Trigonal TiV2MoSe6 from first principles

TiV2MoSe6 was derived from TiV2MoO6 (R3) by replacing O by Se.

Our DFT code relaxed the cell in r2SCAN, with our DFT code's soft PAW datasets, plane waves to 500 eV, Gaussian smearing of 0.1 eV. That geometry also served for TASK (VASP).

Computing times, on virtual CPUs of a shared AMD EPYC server
Method | k-points | One run
r2SCAN (our DFT code) | 6×6×6 | 2.3 min on 2 CPUs
revTPSS (VASP) | 6×6×6 | not given
TASK (VASP) | 6×6×6 | not given
One run is the wall time to compute the 10-atom cell from scratch, at fixed geometry with those k-points, plus any analysis of its bands, orbitals and charges, which differs between methods.

A machine-learned potential finds that this structure, once disturbed, distorts and gains at least 6 meV per atom. r2SCAN tends to overstate a metal's moments. TASK is a meta-GGA for band gaps, whose exchange depends strongly on the kinetic energy density, with LDA correlation. The density of states is a broadened average over interpolated bands, and can be 20% or more from the value at the Fermi level itself. Bulk TiV2MoSe6 was computed with parallel spins. At its relaxed geometry under PBEsol, the lower of two antiparallel starts ends within 15 meV per magnetic atom, so the true order is left open. That test may not hold for r2SCAN, which finds much larger moments.

The crystal is trigonal (R3). Its primitive cell in JSON:
{"lattice_angstrom": [[-5.2232, 3.1452, 3.1832], [-1.0876, 6.7915, 0.0], [-5.2232, 3.1452, -3.1832]], "species": ["Se", "Se", "Se", "Se", "Se", "Se", "Ti", "V", "V", "Mo"], "fractional": [[0.5681, 0.227, 0.9017], [0.227, 0.9017, 0.5681], [0.9017, 0.5681, 0.227], [0.7333, 0.0626, 0.397], [0.0626, 0.397, 0.7333], [0.397, 0.7333, 0.0626], [0.9833, 0.9833, 0.9833], [0.8129, 0.8129, 0.8129], [0.3162, 0.3162, 0.3162], [0.4824, 0.4824, 0.4824]]}

Property | Method and value
Spin moment per atom (μB) | TASK gives 0.80
Density of states at E_F (states/eV per atom) | TASK gives 0.36

The hybrid HISS in our DFT code has no result, as its electronic state failed the program's own checks. The hybrid HSE06 in our DFT code has no result, as its electronic state failed the program's own checks.

At 0 K, r2SCAN finds no imaginary vibration at the zone centre.